Computed properties of Sn4Ge3Pb3 (Imm2)

This crystal was built from Sn4Ge3Si3 (Imm2; itself made from Si by substitution) by replacing Si by Pb.

Method
Structure relaxed by PBE in the program VASP. Relaxed separately: the machine-learned potential MACE-MPA-0.

Computing times, on virtual CPUs of a shared server
Method | k-points | One run
PBE (VASP) | 7×7×7 | 3.5 min on 8 CPUs
revTPSS (VASP) | 7×7×7 | 6.5 min on 4 CPUs
MACE-MPA-0 | n/a | under 1 s on 1 CPU
One run is the wall time to compute the 10-atom cell from scratch, at fixed geometry with those k-points, plus any analysis of its bands, orbitals and charges, which differs between methods.

The density of states is a broadened average over interpolated bands, and can be 20% or more from the value at the Fermi level itself.

Structure
The crystal is orthorhombic (Imm2). Its primitive cell in extended XYZ format, in Å:
10
Lattice="0 -4.5951 0 0 0 4.575 -16.5286 -2.2975 -2.2875" pbc="T T T"
Pb -6.335 -2.298 2.288
Pb -9.968 -4.595 0
Pb -14.938 -2.298 0
Ge -4.73 -4.595 2.288
Ge -3.433 -4.595 0
Ge -11.601 -4.595 2.288
Sn -8.156 -2.298 0
Sn -13.085 -2.298 2.288
Sn -1.926 -2.298 0
Sn -0.208 -2.298 2.288

Properties
Property | Method and value
Formation energy (eV/atom) | PBE gives 0.164, MACE-MPA-0 gives 0.169
Volume per atom (Å³) | PBE gives 34.75, MACE-MPA-0 gives 33.59
Bulk modulus (GPa) | MACE-MPA-0 gives 33
Density of states at E_F (states/eV per atom) | PBE gives 0.21

It has no band gap in PBE, and the states at the Fermi level are mainly Sn p and Pb p.

Stability
At 0 K, MACE-MPA-0 finds no imaginary vibration in a supercell of 40 atoms. In PBE it is unstable against its elements.